TiW2NbO8 (Pmmm)

The starting structure is that of TiO2 (P4_2/mnm), with 1/2 of the Ti replaced by W and 1/4 of the Ti replaced by Nb in one ordered arrangement.

Method
Structure relaxed by r2SCAN in the program VASP. Relaxed separately: the machine-learned potential MACE-MPA-0.

Computing times, on virtual CPUs of a shared server
Method | k-points | One run
r2SCAN (VASP) | 11×5×5 | not given
r2SCAN (GPAW) | 11×5×5 | 6.8 min on 8 CPUs
rSCAN (GPAW) | 11×5×5 | 6.9 min on 8 CPUs
MACE-MPA-0 | n/a | under 1 s on 1 CPU
One run is the wall time to compute the 12-atom cell from scratch, at fixed geometry with those k-points, plus any analysis of its bands, orbitals and charges, which differs between methods.

The density of states is a broadened average over interpolated bands, and can be 20% or more from the value at the Fermi level itself.

Structure
The crystal is orthorhombic (Pmmm). Its primitive cell in POSCAR format:
TiW2NbO8
1.0
0 -2.8289 0
0 0 6.9185
-6.856 0 0
O Ti Nb W
8 1 1 2
Direct
0.5 0 0.2892
0 0.2845 0.5
0 0.7155 0.5
0.5 0 0.7108
0.5 0.5 0.7905
0 0.7883 0
0 0.2117 0
0.5 0.5 0.2095
0 0.5 0
0.5 0 0
0 0 0.5
0.5 0.5 0.5

Properties
Method | Formation energy (eV/atom) | Volume per atom (Å³) | Density of states within 0.4 eV of E_F (states/eV per atom) | Highest phonon at Γ (cm⁻¹)
r2SCAN | −2.489 | 11.18 | 0.47 | n/a
MACE-MPA-0 | n/a | 12.08 | n/a | 614

It has no band gap in r2SCAN, and the states at the Fermi level are mainly W d and Ti d.

Stability
At 0 K, local-orbital PBE in the program SIESTA finds no imaginary vibration at the zone centre, though MACE-MPA-0 finds it unstable, with imaginary vibration at the zone centre (down to 154i cm⁻¹).